Relaxed structures: Zr3S2Se4

Biaxial strain was applied to Zr3S2Se4 in the (0001) plane. Positive strain is tensile. The atoms and the rest of the lattice relaxed, so that the only stress is the imposed one.

Zr3S2Se4 (P-3m1), relaxed in rVV10 (VASP):
{"group": "P-3m1", "cell": {"a": 3.788, "c": 18.2}, "sites": [["S", "2d", "1/3", "2/3", 0.0781], ["Se", "2d", "1/3", "2/3", 0.418], ["Se", "2d", "1/3", "2/3", 0.7597], ["Zr", "1a", 0, 0, 0], ["Zr", "2c", 0, 0, 0.3291]]}

Zr3S2Se4 (P-3m1), relaxed in rVV10+SOC (our DFT code):
{"group": "P-3m1", "cell": {"a": 3.783, "c": 18.183}, "sites": [["S", "2d", "1/3", "2/3", 0.0782], ["Se", "2d", "1/3", "2/3", 0.4181], ["Se", "2d", "1/3", "2/3", 0.7594], ["Zr", "1a", 0, 0, 0], ["Zr", "2c", 0, 0, 0.3293]]}

Zr3S2Se4 (P-3m1), relaxed in SCAN+rVV10 (VASP):
{"group": "P-3m1", "cell": {"a": 3.753, "c": 18.295}, "sites": [["S", "2d", "1/3", "2/3", 0.0767], ["Se", "2d", "1/3", "2/3", 0.4164], ["Se", "2d", "1/3", "2/3", 0.7568], ["Zr", "1a", 0, 0, 0], ["Zr", "2c", 0, 0, 0.3298]]}

Zr3S2Se4 (P-3m1), relaxed in LDA (SIESTA):
{"group": "P-3m1", "cell": {"a": 3.681, "c": 17.58}, "sites": [["S", "2d", "1/3", "2/3", 0.0806], ["Se", "2d", "1/3", "2/3", 0.4206], ["Se", "2d", "1/3", "2/3", 0.7613], ["Zr", "1a", 0, 0, 0], ["Zr", "2c", 0, 0, 0.3296]]}

Zr3S2Se4 (P-3m1), -2% biaxial strain in the (0001) plane, relaxed in r2SCAN+D3(BJ) (our DFT code):
{"group": "P-3m1", "cell": {"a": 3.674, "c": 18.344}, "sites": [["S", "2d", "1/3", "2/3", 0.0785], ["Se", "2d", "1/3", "2/3", 0.4177], ["Se", "2d", "1/3", "2/3", 0.7583], ["Zr", "1a", 0, 0, 0], ["Zr", "2c", 0, 0, 0.3297]]}

Zr3S2Se4 (P-3m1), -2% biaxial strain in the (0001) plane, relaxed in rVV10 (VASP):
{"group": "P-3m1", "cell": {"a": 3.712, "c": 18.391}, "sites": [["S", "2d", "1/3", "2/3", 0.0793], ["Se", "2d", "1/3", "2/3", 0.4189], ["Se", "2d", "1/3", "2/3", 0.7605], ["Zr", "1a", 0, 0, 0], ["Zr", "2c", 0, 0, 0.3292]]}

Zr3S2Se4 (P-3m1), -2% biaxial strain in the (0001) plane, relaxed in rVV10+SOC (our DFT code):
{"group": "P-3m1", "cell": {"a": 3.708, "c": 18.384}, "sites": [["S", "2d", "1/3", "2/3", 0.0794], ["Se", "2d", "1/3", "2/3", 0.4192], ["Se", "2d", "1/3", "2/3", 0.7602], ["Zr", "1a", 0, 0, 0], ["Zr", "2c", 0, 0, 0.3294]]}

Zr3S2Se4 (P-3m1), -2% biaxial strain in the (0001) plane, relaxed in r2SCAN+rVV10 (our DFT code):
{"group": "P-3m1", "cell": {"a": 3.677, "c": 18.395}, "sites": [["S", "2d", "1/3", "2/3", 0.0784], ["Se", "2d", "1/3", "2/3", 0.4176], ["Se", "2d", "1/3", "2/3", 0.7581], ["Zr", "1a", 0, 0, 0], ["Zr", "2c", 0, 0, 0.3297]]}

Zr3S2Se4 (P-3m1), -2% biaxial strain in the (0001) plane, relaxed in SCAN+rVV10 (VASP):
{"group": "P-3m1", "cell": {"a": 3.678, "c": 18.483}, "sites": [["S", "2d", "1/3", "2/3", 0.0778], ["Se", "2d", "1/3", "2/3", 0.4172], ["Se", "2d", "1/3", "2/3", 0.7577], ["Zr", "1a", 0, 0, 0], ["Zr", "2c", 0, 0, 0.3297]]}

Zr3S2Se4 (P-3m1), -2% biaxial strain in the (0001) plane, relaxed in HSE06+D3(BJ) (our DFT code):
{"group": "P-3m1", "cell": {"a": 3.615, "c": 17.661}, "sites": [["S", "2d", "1/3", "2/3", 0.082], ["Se", "2d", "1/3", "2/3", 0.4219], ["Se", "2d", "1/3", "2/3", 0.7618], ["Zr", "1a", 0, 0, 0], ["Zr", "2c", 0, 0, 0.33]]}

Zr3S2Se4 (P-3m1), -2% biaxial strain in the (0001) plane, relaxed in LDA (SIESTA):
{"group": "P-3m1", "cell": {"a": 3.607, "c": 17.779}, "sites": [["S", "2d", "1/3", "2/3", 0.0818], ["Se", "2d", "1/3", "2/3", 0.4217], ["Se", "2d", "1/3", "2/3", 0.7628], ["Zr", "1a", 0, 0, 0], ["Zr", "2c", 0, 0, 0.3294]]}

Zr3S2Se4 (P-3m1), -1% biaxial strain in the (0001) plane, relaxed in r2SCAN+D3(BJ) (our DFT code):
{"group": "P-3m1", "cell": {"a": 3.711, "c": 18.265}, "sites": [["S", "2d", "1/3", "2/3", 0.0779], ["Se", "2d", "1/3", "2/3", 0.4172], ["Se", "2d", "1/3", "2/3", 0.7579], ["Zr", "1a", 0, 0, 0], ["Zr", "2c", 0, 0, 0.3296]]}

Zr3S2Se4 (P-3m1), -1% biaxial strain in the (0001) plane, relaxed in rVV10 (VASP):
{"group": "P-3m1", "cell": {"a": 3.75, "c": 18.296}, "sites": [["S", "2d", "1/3", "2/3", 0.0787], ["Se", "2d", "1/3", "2/3", 0.4185], ["Se", "2d", "1/3", "2/3", 0.7601], ["Zr", "1a", 0, 0, 0], ["Zr", "2c", 0, 0, 0.3291]]}

Zr3S2Se4 (P-3m1), -1% biaxial strain in the (0001) plane, relaxed in rVV10+SOC (our DFT code):
{"group": "P-3m1", "cell": {"a": 3.746, "c": 18.28}, "sites": [["S", "2d", "1/3", "2/3", 0.0788], ["Se", "2d", "1/3", "2/3", 0.4185], ["Se", "2d", "1/3", "2/3", 0.7598], ["Zr", "1a", 0, 0, 0], ["Zr", "2c", 0, 0, 0.3293]]}

Zr3S2Se4 (P-3m1), -1% biaxial strain in the (0001) plane, relaxed in r2SCAN+rVV10 (our DFT code):
{"group": "P-3m1", "cell": {"a": 3.715, "c": 18.313}, "sites": [["S", "2d", "1/3", "2/3", 0.0778], ["Se", "2d", "1/3", "2/3", 0.4171], ["Se", "2d", "1/3", "2/3", 0.7577], ["Zr", "1a", 0, 0, 0], ["Zr", "2c", 0, 0, 0.3297]]}

Zr3S2Se4 (P-3m1), -1% biaxial strain in the (0001) plane, relaxed in SCAN+rVV10 (VASP):
{"group": "P-3m1", "cell": {"a": 3.715, "c": 18.39}, "sites": [["S", "2d", "1/3", "2/3", 0.0772], ["Se", "2d", "1/3", "2/3", 0.417], ["Se", "2d", "1/3", "2/3", 0.7571], ["Zr", "1a", 0, 0, 0], ["Zr", "2c", 0, 0, 0.33]]}

Zr3S2Se4 (P-3m1), -1% biaxial strain in the (0001) plane, relaxed in HSE06+D3(BJ) (our DFT code):
{"group": "P-3m1", "cell": {"a": 3.652, "c": 17.599}, "sites": [["S", "2d", "1/3", "2/3", 0.0813], ["Se", "2d", "1/3", "2/3", 0.4213], ["Se", "2d", "1/3", "2/3", 0.7613], ["Zr", "1a", 0, 0, 0], ["Zr", "2c", 0, 0, 0.33]]}

Zr3S2Se4 (P-3m1), -1% biaxial strain in the (0001) plane, relaxed in LDA (SIESTA):
{"group": "P-3m1", "cell": {"a": 3.644, "c": 17.676}, "sites": [["S", "2d", "1/3", "2/3", 0.0812], ["Se", "2d", "1/3", "2/3", 0.4215], ["Se", "2d", "1/3", "2/3", 0.7619], ["Zr", "1a", 0, 0, 0], ["Zr", "2c", 0, 0, 0.3297]]}

Zr3S2Se4 (P-3m1), +1% biaxial strain in the (0001) plane, relaxed in r2SCAN+D3(BJ) (our DFT code):
{"group": "P-3m1", "cell": {"a": 3.786, "c": 18.103}, "sites": [["S", "2d", "1/3", "2/3", 0.0766], ["Se", "2d", "1/3", "2/3", 0.416], ["Se", "2d", "1/3", "2/3", 0.7569], ["Zr", "1a", 0, 0, 0], ["Zr", "2c", 0, 0, 0.3295]]}

Zr3S2Se4 (P-3m1), +1% biaxial strain in the (0001) plane, relaxed in rVV10 (VASP):
{"group": "P-3m1", "cell": {"a": 3.825, "c": 18.101}, "sites": [["S", "2d", "1/3", "2/3", 0.0775], ["Se", "2d", "1/3", "2/3", 0.4175], ["Se", "2d", "1/3", "2/3", 0.7593], ["Zr", "1a", 0, 0, 0], ["Zr", "2c", 0, 0, 0.3291]]}

Zr3S2Se4 (P-3m1), +1% biaxial strain in the (0001) plane, relaxed in rVV10+SOC (our DFT code):
{"group": "P-3m1", "cell": {"a": 3.821, "c": 18.087}, "sites": [["S", "2d", "1/3", "2/3", 0.0776], ["Se", "2d", "1/3", "2/3", 0.4175], ["Se", "2d", "1/3", "2/3", 0.759], ["Zr", "1a", 0, 0, 0], ["Zr", "2c", 0, 0, 0.3292]]}

Zr3S2Se4 (P-3m1), +1% biaxial strain in the (0001) plane, relaxed in r2SCAN+rVV10 (our DFT code):
{"group": "P-3m1", "cell": {"a": 3.79, "c": 18.139}, "sites": [["S", "2d", "1/3", "2/3", 0.0765], ["Se", "2d", "1/3", "2/3", 0.416], ["Se", "2d", "1/3", "2/3", 0.7568], ["Zr", "1a", 0, 0, 0], ["Zr", "2c", 0, 0, 0.3296]]}

Zr3S2Se4 (P-3m1), +1% biaxial strain in the (0001) plane, relaxed in SCAN+rVV10 (VASP):
{"group": "P-3m1", "cell": {"a": 3.79, "c": 18.198}, "sites": [["S", "2d", "1/3", "2/3", 0.0761], ["Se", "2d", "1/3", "2/3", 0.4155], ["Se", "2d", "1/3", "2/3", 0.7567], ["Zr", "1a", 0, 0, 0], ["Zr", "2c", 0, 0, 0.3294]]}

Zr3S2Se4 (P-3m1), +1% biaxial strain in the (0001) plane, relaxed in HSE06+D3(BJ) (our DFT code):
{"group": "P-3m1", "cell": {"a": 3.726, "c": 17.455}, "sites": [["S", "2d", "1/3", "2/3", 0.0799], ["Se", "2d", "1/3", "2/3", 0.42], ["Se", "2d", "1/3", "2/3", 0.7604], ["Zr", "1a", 0, 0, 0], ["Zr", "2c", 0, 0, 0.3298]]}

Zr3S2Se4 (P-3m1), +1% biaxial strain in the (0001) plane, relaxed in LDA (SIESTA):
{"group": "P-3m1", "cell": {"a": 3.717, "c": 17.501}, "sites": [["S", "2d", "1/3", "2/3", 0.0799], ["Se", "2d", "1/3", "2/3", 0.42], ["Se", "2d", "1/3", "2/3", 0.7607], ["Zr", "1a", 0, 0, 0], ["Zr", "2c", 0, 0, 0.3296]]}

Zr3S2Se4 (P-3m1), +2% biaxial strain in the (0001) plane, relaxed in r2SCAN+D3(BJ) (our DFT code):
{"group": "P-3m1", "cell": {"a": 3.824, "c": 18.015}, "sites": [["S", "2d", "1/3", "2/3", 0.0759], ["Se", "2d", "1/3", "2/3", 0.4155], ["Se", "2d", "1/3", "2/3", 0.7565], ["Zr", "1a", 0, 0, 0], ["Zr", "2c", 0, 0, 0.3295]]}

Zr3S2Se4 (P-3m1), +2% biaxial strain in the (0001) plane, relaxed in rVV10 (VASP):
{"group": "P-3m1", "cell": {"a": 3.863, "c": 17.999}, "sites": [["S", "2d", "1/3", "2/3", 0.0769], ["Se", "2d", "1/3", "2/3", 0.417], ["Se", "2d", "1/3", "2/3", 0.7589], ["Zr", "1a", 0, 0, 0], ["Zr", "2c", 0, 0, 0.329]]}

Zr3S2Se4 (P-3m1), +2% biaxial strain in the (0001) plane, relaxed in rVV10+SOC (our DFT code):
{"group": "P-3m1", "cell": {"a": 3.859, "c": 17.986}, "sites": [["S", "2d", "1/3", "2/3", 0.077], ["Se", "2d", "1/3", "2/3", 0.417], ["Se", "2d", "1/3", "2/3", 0.7586], ["Zr", "1a", 0, 0, 0], ["Zr", "2c", 0, 0, 0.3292]]}

Zr3S2Se4 (P-3m1), +2% biaxial strain in the (0001) plane, relaxed in r2SCAN+rVV10 (our DFT code):
{"group": "P-3m1", "cell": {"a": 3.827, "c": 18.047}, "sites": [["S", "2d", "1/3", "2/3", 0.0759], ["Se", "2d", "1/3", "2/3", 0.4154], ["Se", "2d", "1/3", "2/3", 0.7564], ["Zr", "1a", 0, 0, 0], ["Zr", "2c", 0, 0, 0.3295]]}

Zr3S2Se4 (P-3m1), +2% biaxial strain in the (0001) plane, relaxed in SCAN+rVV10 (VASP):
{"group": "P-3m1", "cell": {"a": 3.828, "c": 18.091}, "sites": [["S", "2d", "1/3", "2/3", 0.0756], ["Se", "2d", "1/3", "2/3", 0.4151], ["Se", "2d", "1/3", "2/3", 0.7562], ["Zr", "1a", 0, 0, 0], ["Zr", "2c", 0, 0, 0.3294]]}

Zr3S2Se4 (P-3m1), +2% biaxial strain in the (0001) plane, relaxed in HSE06+D3(BJ) (our DFT code):
{"group": "P-3m1", "cell": {"a": 3.762, "c": 17.375}, "sites": [["S", "2d", "1/3", "2/3", 0.0793], ["Se", "2d", "1/3", "2/3", 0.4194], ["Se", "2d", "1/3", "2/3", 0.7599], ["Zr", "1a", 0, 0, 0], ["Zr", "2c", 0, 0, 0.3297]]}

Zr3S2Se4 (P-3m1), +2% biaxial strain in the (0001) plane, relaxed in LDA (SIESTA):
{"group": "P-3m1", "cell": {"a": 3.754, "c": 17.418}, "sites": [["S", "2d", "1/3", "2/3", 0.0792], ["Se", "2d", "1/3", "2/3", 0.4193], ["Se", "2d", "1/3", "2/3", 0.7603], ["Zr", "1a", 0, 0, 0], ["Zr", "2c", 0, 0, 0.3294]]}

Zr3S2Se4 (P-3m1), +2% biaxial strain in the (0001) plane, other dimensions held, relaxed in r2SCAN+D3(BJ) (our DFT code):
{"group": "P-3m1", "cell": {"a": 3.824, "c": 18.187}, "sites": [["S", "2d", "1/3", "2/3", 0.0753], ["Se", "2d", "1/3", "2/3", 0.4149], ["Se", "2d", "1/3", "2/3", 0.7557], ["Zr", "1a", 0, 0, 0], ["Zr", "2c", 0, 0, 0.3296]]}

Zr3S2Se4 (P-3m1), +2% biaxial strain in the (0001) plane, other dimensions held, relaxed in rVV10 (VASP):
{"group": "P-3m1", "cell": {"a": 3.863, "c": 18.2}, "sites": [["S", "2d", "1/3", "2/3", 0.0762], ["Se", "2d", "1/3", "2/3", 0.4163], ["Se", "2d", "1/3", "2/3", 0.758], ["Zr", "1a", 0, 0, 0], ["Zr", "2c", 0, 0, 0.3291]]}

Zr3S2Se4 (P-3m1), +2% biaxial strain in the (0001) plane, other dimensions held, relaxed in rVV10+SOC (our DFT code):
{"group": "P-3m1", "cell": {"a": 3.859, "c": 18.189}, "sites": [["S", "2d", "1/3", "2/3", 0.0763], ["Se", "2d", "1/3", "2/3", 0.4163], ["Se", "2d", "1/3", "2/3", 0.7577], ["Zr", "1a", 0, 0, 0], ["Zr", "2c", 0, 0, 0.3293]]}

Zr3S2Se4 (P-3m1), +2% biaxial strain in the (0001) plane, other dimensions held, relaxed in r2SCAN+rVV10 (our DFT code):
{"group": "P-3m1", "cell": {"a": 3.827, "c": 18.225}, "sites": [["S", "2d", "1/3", "2/3", 0.0752], ["Se", "2d", "1/3", "2/3", 0.4148], ["Se", "2d", "1/3", "2/3", 0.7555], ["Zr", "1a", 0, 0, 0], ["Zr", "2c", 0, 0, 0.3296]]}

Zr3S2Se4 (P-3m1), +2% biaxial strain in the (0001) plane, other dimensions held, relaxed in SCAN+rVV10 (VASP):
{"group": "P-3m1", "cell": {"a": 3.828, "c": 18.297}, "sites": [["S", "2d", "1/3", "2/3", 0.075], ["Se", "2d", "1/3", "2/3", 0.4143], ["Se", "2d", "1/3", "2/3", 0.7554], ["Zr", "1a", 0, 0, 0], ["Zr", "2c", 0, 0, 0.3294]]}

Zr3S2Se4 (P-3m1), +2% biaxial strain in the (0001) plane, other dimensions held, relaxed in HSE06+D3(BJ) (our DFT code):
{"group": "P-3m1", "cell": {"a": 3.762, "c": 17.531}, "sites": [["S", "2d", "1/3", "2/3", 0.0787], ["Se", "2d", "1/3", "2/3", 0.419], ["Se", "2d", "1/3", "2/3", 0.7591], ["Zr", "1a", 0, 0, 0], ["Zr", "2c", 0, 0, 0.3299]]}

Zr3S2Se4 (P-3m1), +2% biaxial strain in the (0001) plane, other dimensions held, relaxed in LDA (SIESTA):
{"group": "P-3m1", "cell": {"a": 3.754, "c": 17.586}, "sites": [["S", "2d", "1/3", "2/3", 0.0785], ["Se", "2d", "1/3", "2/3", 0.4186], ["Se", "2d", "1/3", "2/3", 0.7596], ["Zr", "1a", 0, 0, 0], ["Zr", "2c", 0, 0, 0.3294]]}
